Relaxed structures: SrCaSn3O8

In SrCaSn3O8, every Sr atom was replaced by Cd or Ba. Each began in the structure of SrCaSn3O8, and the atoms and the lattice relaxed within its symmetry.

SrCaSn3O8 (Cm), relaxed in r2SCAN+rVV10:
{"group": "Cm", "cell": {"a": 11.561, "b": 6.384, "c": 5.36, "beta": 110.51}, "sites": [["Ca", "2a", 0.2211, 0.5, 0.1605], ["O", "2a", 0.0998, 0, 0.4109], ["O", "2a", 0.1089, 0.5, 0.4435], ["O", "2a", 0.3918, 0, 0.5353], ["O", "2a", 0.4009, 0.5, 0.5893], ["O", "4b", 0.1037, 0.2263, 0.8986], ["O", "4b", 0.393, 0.2871, 0.1098], ["Sn", "2a", 0.4994, 0.5, 0.9995], ["Sn", "4b", 0.0013, 0.2614, 0.4995], ["Sr", "2a", 0.2822, 0, 0.8452]]}

CaCdSn3O8 (Cm), relaxed in PBEsol:
{"group": "Cm", "cell": {"a": 11.136, "b": 6.335, "c": 5.352, "beta": 109.63}, "sites": [["Ca", "2a", 0.219, 0.5, 0.1506], ["Cd", "2a", 0.2837, 0, 0.8549], ["O", "2a", 0.1017, 0, 0.4073], ["O", "2a", 0.1069, 0.5, 0.4335], ["O", "2a", 0.391, 0, 0.5705], ["O", "2a", 0.3963, 0.5, 0.5884], ["O", "4b", 0.112, 0.2206, 0.8934], ["O", "4b", 0.3885, 0.2781, 0.1046], ["Sn", "2a", 0.0004, 0, 0.9982], ["Sn", "4b", 0.5, 0.2392, 0.5003]]}

CaCdSn3O8 (Cm), relaxed in r2SCAN+rVV10:
{"group": "Cm", "cell": {"a": 11.144, "b": 6.32, "c": 5.329, "beta": 110.24}, "sites": [["Ca", "2a", 0.2194, 0.5, 0.153], ["Cd", "2a", 0.2828, 0, 0.8506], ["O", "2a", 0.1016, 0, 0.4106], ["O", "2a", 0.1077, 0.5, 0.4387], ["O", "2a", 0.3905, 0, 0.5653], ["O", "2a", 0.3969, 0.5, 0.5864], ["O", "4b", 0.1108, 0.2204, 0.8954], ["O", "4b", 0.3896, 0.2779, 0.1026], ["Sn", "2a", 0.0004, 0, 0.9986], ["Sn", "4b", 0.5, 0.2387, 0.5004]]}

BaCaSn3O8 (Cm), relaxed in PBEsol:
{"group": "Cm", "cell": {"a": 11.79, "b": 6.46, "c": 5.425, "beta": 109.95}, "sites": [["Ba", "2a", 0.2865, 0, 0.8467], ["Ca", "2a", 0.2206, 0.5, 0.1632], ["O", "2a", 0.0985, 0, 0.4054], ["O", "2a", 0.1092, 0.5, 0.4415], ["O", "2a", 0.3932, 0, 0.5168], ["O", "2a", 0.4033, 0.5, 0.5943], ["O", "4b", 0.0988, 0.2317, 0.898], ["O", "4b", 0.3936, 0.2949, 0.1193], ["Sn", "2a", 0.4985, 0.5, 0.9989], ["Sn", "4b", 0.0027, 0.2603, 0.4993]]}

BaCaSn3O8 (Cm), relaxed in r2SCAN+rVV10:
{"group": "Cm", "cell": {"a": 11.79, "b": 6.443, "c": 5.412, "beta": 110.04}, "sites": [["Ba", "2a", 0.2871, 0, 0.8458], ["Ca", "2a", 0.2212, 0.5, 0.165], ["O", "2a", 0.0975, 0, 0.4053], ["O", "2a", 0.1093, 0.5, 0.4445], ["O", "2a", 0.3931, 0, 0.5121], ["O", "2a", 0.4037, 0.5, 0.5946], ["O", "4b", 0.0972, 0.2321, 0.8976], ["O", "4b", 0.3949, 0.2955, 0.12], ["Sn", "2a", 0.4985, 0.5, 0.9989], ["Sn", "4b", 0.0027, 0.2603, 0.4993]]}

CaCdSn3O8 (Cm), held on the lattice of SrCaSn3O8, relaxed in r2SCAN:
{"group": "Cm", "cell": {"a": 11.616, "b": 6.399, "c": 5.374, "beta": 110.43}, "sites": [["Ca", "2a", 0.2193, 0.5, 0.1539], ["Cd", "2a", 0.2849, 0, 0.852], ["O", "2a", 0.0971, 0, 0.4088], ["O", "2a", 0.1025, 0.5, 0.4335], ["O", "2a", 0.3952, 0, 0.5696], ["O", "2a", 0.4011, 0.5, 0.5875], ["O", "4b", 0.1087, 0.2192, 0.8949], ["O", "4b", 0.3911, 0.2797, 0.1029], ["Sn", "2a", 0.0005, 0, 0.9983], ["Sn", "4b", 0.5, 0.2385, 0.5004]]}

CaCdSn3O8 (Cm), held on the lattice of SrCaSn3O8, relaxed in PBEsol:
{"group": "Cm", "cell": {"a": 11.565, "b": 6.399, "c": 5.376, "beta": 110.38}, "sites": [["Ca", "2a", 0.2193, 0.5, 0.1531], ["Cd", "2a", 0.285, 0, 0.8541], ["O", "2a", 0.0982, 0, 0.4091], ["O", "2a", 0.1031, 0.5, 0.4312], ["O", "2a", 0.3945, 0, 0.5714], ["O", "2a", 0.3998, 0.5, 0.5867], ["O", "4b", 0.1104, 0.2194, 0.8957], ["O", "4b", 0.3894, 0.28, 0.1022], ["Sn", "2a", 0.0005, 0, 0.998], ["Sn", "4b", 0, 0.2615, 0.5003]]}

CaCdSn3O8 (Cm), held on the lattice of SrCaSn3O8, relaxed in r2SCAN+rVV10:
{"group": "Cm", "cell": {"a": 11.561, "b": 6.383, "c": 5.36, "beta": 110.5}, "sites": [["Ca", "2a", 0.2197, 0.5, 0.1544], ["Cd", "2a", 0.2839, 0, 0.8506], ["O", "2a", 0.098, 0, 0.4101], ["O", "2a", 0.1035, 0.5, 0.4348], ["O", "2a", 0.3943, 0, 0.5685], ["O", "2a", 0.4004, 0.5, 0.5868], ["O", "4b", 0.1091, 0.2194, 0.8957], ["O", "4b", 0.3908, 0.2794, 0.1021], ["Sn", "2a", 0.0005, 0, 0.9984], ["Sn", "4b", 0.4999, 0.2383, 0.5004]]}
